Computed properties of Mg2CuAlS4 (I-42m)

Mg2CuAlS4 was built from Mg2CuAlSe4 (I-42m) by replacing Se by S.

Structure relaxed by r2SCAN in the program VASP. Relaxed separately: the hybrid HSE06 (VASP), PBEsol (VASP) and the machine-learned potential PET-OMat-S.

Computing times, on virtual CPUs of a shared Intel Xeon server
Method | k-points | One run
r2SCAN (VASP) | 6×6×6 | not given
PBEsol (VASP) | 6×6×6 | not given
SCAN (GPAW) | 6×6×6 | 12 min on 2 CPUs
mTASK (VASP) | 6×6×6 | not given
DD-r2SCANH (VASP) | 3×3×3 | not given
HSE06 (VASP) | 3×3×3 | not given
PET-OMat-S | n/a | under 1 s on 1 CPU
One run is the wall time to compute the 8-atom cell from scratch, at fixed geometry with those k-points, plus any analysis of its bands, orbitals and charges, which differs between methods. One run of DD-r2SCANH (VASP) leaves out the run for its permittivity. Semilocal runs correct the energies, forces and stresses of HSE06 (VASP) for a coarse k-mesh, and a single run's time leaves them out.

The formation energy's elemental references include the S8 molecule. The HSE06 k-mesh is coarse, which can put its gap about 0.05 eV off.

The crystal is tetragonal (I-42m). Its primitive cell in fractional coordinates:
a, b, c = 6.685, 6.685, 6.685 Å; α, β, γ = 131.69°, 131.69°, 70.72°
Mg 0.25 0.75 0.5
Mg 0.75 0.25 0.5
Al 0.5 0.5 0
Cu 0 0 0
S 0.1413 0.6279 0
S 0.3721 0.3721 0.5134
S 0.6279 0.1413 0
S 0.8587 0.8587 0.4866

Mg has 4 S at 2.43 Å; Al has 4 S at 2.26 Å; Cu has 4 S at 2.35 Å.

At 0 K, PBEsol finds no imaginary vibration at the zone centre.

Property | r2SCAN | HSE06 | PBEsol | PET-OMat-S
Band gap (eV) | 2.63 | 3.52 | 2.07 | n/a
Formation energy (eV/atom) | −1.307 | −1.252 | −1.112 | −1.110
Volume per atom (Å³) | 20.40 | 20.54 | 20.21 | 20.81
Mean static permittivity | n/a | n/a | 7.6 | n/a
Bulk modulus (GPa) | 71 | n/a | 71 | 65
Harmonic-mean electron mass (m_e) | 0.254 | 0.248 | 0.226 | n/a
Harmonic-mean hole mass (m_e) | n/a | 1.40 | 1.13 | n/a

In r2SCAN the gap is direct; the valence edge is mainly Cu d and S p. mTASK in the program VASP disagrees on the harmonic-mean electron mass, giving 0.403 m_e.